Relaxed structures: YGaAl2N4

Shear strain was applied to YGaAl2N4 between [110] and [001]. The strain is the decrease of the right angle between them, in hundredths of a radian. Only the atoms relaxed in the strained cells.

YGaAl2N4 (P-42m), +1.8% shear strain between [110] and [001], relaxed in PBEsol (VASP):
{"group": "Cm", "cell": {"a": 6.506, "b": 6.505, "c": 4.678, "beta": 91.03}, "sites": [["Al", "4b", 0.2499, 0.2496, 0.5], ["Ga", "2a", 0.0006, 0, 0], ["N", "2a", 0.2332, 0, 0.7235], ["N", "2a", 0.2672, 0.5, 0.7192], ["N", "4b", 0.4976, 0.2671, 0.2785], ["Y", "2a", 0.004, 0.5, 0.0002]]}

YGaAl2N4 (P-42m), +3.6% shear strain between [110] and [001], relaxed in PBEsol (VASP):
{"group": "Cm", "cell": {"a": 6.506, "b": 6.505, "c": 4.678, "beta": 92.06}, "sites": [["Al", "4b", 0.2501, 0.2508, 0.4999], ["Ga", "2a", 0.4988, 0.5, 0.0001], ["N", "2a", 0.2328, 0, 0.2831], ["N", "2a", 0.2663, 0.5, 0.2745], ["N", "4b", 0.0049, 0.2329, 0.7217], ["Y", "2a", 0.492, 0, 0.9991]]}

YGaAl2N4 (P-42m), +5.4% shear strain between [110] and [001], relaxed in PBEsol (VASP):
{"group": "Cm", "cell": {"a": 6.508, "b": 6.505, "c": 4.679, "beta": 93.09}, "sites": [["Al", "4b", 0.2502, 0.2513, 0.4997], ["Ga", "2a", 0.4982, 0.5, 0.0003], ["N", "2a", 0.2331, 0, 0.2854], ["N", "2a", 0.2657, 0.5, 0.2725], ["N", "4b", 0.0073, 0.2328, 0.7222], ["Y", "2a", 0.488, 0, 0.9981]]}
